Relaxed structures: Ag6TeO8

One point defect at a time was put into Ag6TeO8: Ag vacancy; H interstitial. The perfect cell has 30 atoms. Its lattice was held, and the atoms relaxed.

Ag6TeO8 (R-3), relaxed in PBEsol:
{"group": "R-3", "cell": {"a": 8.756, "c": 9.133}, "sites": [["Ag", "18f", 0.0393, 0.2515, 0.6936], ["O", "6c", 0, 0, 0.425], ["O", "18f", 0.0931, 0.2139, 0.1221], ["Te", "3a", 0, 0, 0]]}

A neutral Ag vacancy in Ag6TeO8 (R-3), 30-atom cell, relaxed in PBEsol:
29
Lattice="4.3778 -2.5275 6.089 -4.3778 -2.5275 6.089 0 -5.055 -6.089" pbc="T T T"
O 0.085 -5.096 -2.193
O 0.214 -1.536 -1.194
O 2.925 -6.833 -1.121
O -3.02 -6.599 -1.094
O 0.088 -5.117 -0.856
Te 0 -0.023 -0.019
Ag -1.337 -6.505 0.271
Ag 2.039 -5.35 0.268
O 0.063 -6.668 1.906
O -1.503 -4.356 2.023
O 1.364 -4.158 1.974
Ag 2.374 -7.242 2.749
Ag 0.682 -1.963 2.746
Ag -3.095 -5.981 2.814
Te -0.033 -5.061 3.049
Ag -0.74 -8.212 3.266
Ag -2.331 -2.772 3.295
Ag 3.084 -4.155 3.37
O 1.437 -5.824 4.141
O -1.338 -6.01 4.216
O -0.08 -3.451 4.201
Ag 0.703 -6.969 5.841
Ag -2.076 -4.734 5.812
Ag 1.34 -3.514 5.814
O -0.044 -5.069 6.904
O -0.115 -8.502 7.216
O 3.021 -3.416 7.18
O -2.923 -3.259 7.204
O -0.029 -5.071 8.262

A neutral H interstitial in Ag6TeO8 (R-3), 30-atom cell, relaxed in PBEsol:
31
Lattice="4.3778 -2.5275 6.089 -4.3778 -2.5275 6.089 0 -5.055 -6.089" pbc="T T T"
O -0.032 -5.045 -2.188
O 2.938 -6.833 -1.067
O -2.989 -6.548 -1.04
O 0.012 -5.061 -0.805
Ag -0.487 -3.14 0.159
Ag -1.217 -6.698 0.263
Ag 2.118 -5.309 0.297
O 0.211 -6.677 1.9
O -1.418 -4.319 1.891
O 1.411 -4.162 2.023
Ag 2.28 -7.632 2.746
Ag -3.097 -6.051 2.796
Ag 0.701 -1.895 2.827
Te -0.025 -5.093 3.008
Ag -1.047 -8.249 3.12
Ag 3.136 -3.813 3.239
Ag -2.293 -2.821 3.351
O -1.335 -6.057 4.106
O 1.398 -6.004 4.213
O -0.152 -3.532 4.19
H 2.155 -5.356 4.281
O -4.142 -4.02 4.777
Ag 1.287 -3.303 5.834
Ag -1.932 -4.872 5.854
Te -4.317 -2.534 6.063
Ag 1.082 -6.988 6.274
O 0.2 -5.006 6.891
O 3.153 -3.646 7.06
O -2.849 -3.319 7.129
O -0.2 -8.642 7.329
O 0.208 -4.841 8.273
